Relaxed structures: LiCoO2

Biaxial strain was applied to LiCoO2 in the (10-10) plane. Positive strain is tensile. The atoms and the rest of the lattice relaxed, so that the only stress is the imposed one.

LiCoO2 (R-3m), relaxed in PBEsol+U (VASP):
{"group": "R-3m", "cell": {"a": 2.791, "c": 13.938}, "sites": [["Co", "3b", 0, 0, 0.5], ["Li", "3a", 0, 0, 0], ["O", "6c", 0, 0, 0.2396]]}

LiCoO2 (R-3m), -1% biaxial strain in the (10-10) plane, relaxed in PBEsol (Quantum ESPRESSO) (doubtful):
{"group": "C2/m", "cell": {"a": 4.902, "b": 2.786, "c": 4.844, "beta": 109.72}, "sites": [["Co", "2d", 0, 0.5, 0.5], ["Li", "2a", 0, 0, 0], ["O", "4i", 0.241, 0, 0.719]]}

LiCoO2 (R-3m), -1% biaxial strain in the (10-10) plane, relaxed in WC (SIESTA):
{"group": "C2/m", "cell": {"a": 4.91, "b": 2.793, "c": 4.854, "beta": 109.65}, "sites": [["Co", "2d", 0, 0.5, 0.5], ["Li", "2a", 0, 0, 0], ["O", "4i", 0.2409, 0, 0.7197]]}

LiCoO2 (R-3m), -2% biaxial strain in the (10-10) plane, relaxed in PBEsol (Quantum ESPRESSO) (doubtful):
{"group": "C2/m", "cell": {"a": 4.928, "b": 2.758, "c": 4.803, "beta": 109.97}, "sites": [["Co", "2d", 0, 0.5, 0.5], ["Li", "2a", 0, 0, 0], ["O", "4i", 0.2427, 0, 0.7207]]}

LiCoO2 (R-3m), -2% biaxial strain in the (10-10) plane, relaxed in WC (SIESTA):
{"group": "C2/m", "cell": {"a": 4.937, "b": 2.765, "c": 4.811, "beta": 109.83}, "sites": [["Co", "2d", 0, 0.5, 0.5], ["Li", "2a", 0, 0, 0], ["O", "4i", 0.2423, 0, 0.7214]]}

LiCoO2 (R-3m), -3% biaxial strain in the (10-10) plane, relaxed in PBEsol (Quantum ESPRESSO) (doubtful):
{"group": "C2/m", "cell": {"a": 4.954, "b": 2.73, "c": 4.761, "beta": 110.22}, "sites": [["Co", "2d", 0, 0.5, 0.5], ["Li", "2a", 0, 0, 0], ["O", "4i", 0.2444, 0, 0.7225]]}

LiCoO2 (R-3m), -3% biaxial strain in the (10-10) plane, relaxed in PBEsol+U (VASP):
{"group": "C2/m", "cell": {"a": 4.905, "b": 2.707, "c": 4.789, "beta": 109.79}, "sites": [["Co", "2d", 0, 0.5, 0.5], ["Li", "2a", 0, 0, 0], ["O", "4i", 0.2446, 0, 0.724]]}

LiCoO2 (R-3m), -3% biaxial strain in the (10-10) plane, relaxed in WC (SIESTA):
{"group": "C2/m", "cell": {"a": 4.965, "b": 2.736, "c": 4.769, "beta": 110.07}, "sites": [["Co", "2d", 0, 0.5, 0.5], ["Li", "2a", 0, 0, 0], ["O", "4i", 0.244, 0, 0.7232]]}

LiCoO2 (R-3m), -3% biaxial strain in the (10-10) plane, other dimensions held, relaxed in PBEsol (Quantum ESPRESSO) (doubtful):
{"group": "C2/m", "cell": {"a": 4.875, "b": 2.73, "c": 4.754, "beta": 109.99}, "sites": [["Co", "2d", 0, 0.5, 0.5], ["Li", "2a", 0, 0, 0], ["O", "4i", 0.244, 0, 0.7242]]}

LiCoO2 (R-3m), -3% biaxial strain in the (10-10) plane, other dimensions held, relaxed in WC (SIESTA):
{"group": "C2/m", "cell": {"a": 4.886, "b": 2.736, "c": 4.766, "beta": 109.98}, "sites": [["Co", "2d", 0, 0.5, 0.5], ["Li", "2a", 0, 0, 0], ["O", "4i", 0.244, 0, 0.7248]]}
